Crystal record: Hf3Ti5N4 (Amm2)

This crystal was derived from Zr3Ti5N4 (Amm2; itself made from Ti2N by substitution) by replacing Zr by Hf.

We optimised the atoms and lattice with plane-wave PBEsol in Quantum ESPRESSO, keeping the symmetry. For comparison we relaxed it with the machine-learned potential PET-OMat-S.

Computing times, on virtual CPUs of a shared server
Method | k-points | One run
PBEsol (Quantum ESPRESSO) | 6×7×7 | 2.9 min on 8 CPUs
r2SCAN (VASP) | 6×7×7 | not given
PET-OMat-S | n/a | under 1 s on 1 CPU
One run is the wall time to compute the 12-atom cell from scratch, at fixed geometry with those k-points, plus any analysis of its bands, orbitals and charges, which differs between methods.

The density of states is a broadened average over interpolated bands, and can be 20% or more from the value at the Fermi level itself.

data_Hf3Ti5N4
_symmetry_space_group_name_H-M 'Amm2'
_symmetry_Int_Tables_number 38
_cell_length_a 6.185
_cell_length_b 6.944
_cell_length_c 7.365
_cell_angle_alpha 90
_cell_angle_beta 90
_cell_angle_gamma 90
loop_
_atom_site_label
_atom_site_fract_x
_atom_site_fract_y
_atom_site_fract_z
N1 0.2553 0 0.4944
N2 0 0 0.999
N3 0.5 0 0.0092
Ti1 0.2531 0.1999 0.0002
Ti2 0.5 0 0.2957
Hf1 0 0 0.7064
Hf2 0 0 0.2915
Hf3 0.5 0 0.7088

At 0 K, PET-OMat-S finds no imaginary vibration in a supercell of 48 atoms.

Formation energy (eV/atom): PBEsol gives −1.434, PET-OMat-S gives −1.321
Volume per atom (Å³): PBEsol gives 13.18, PET-OMat-S gives 13.61
Bulk modulus (GPa): PET-OMat-S gives 192
Density of states within 0.4 eV of E_F (states/eV per atom): PBEsol gives 0.48

It has no band gap in PBEsol, and the states at the Fermi level are mainly Ti d and Hf d.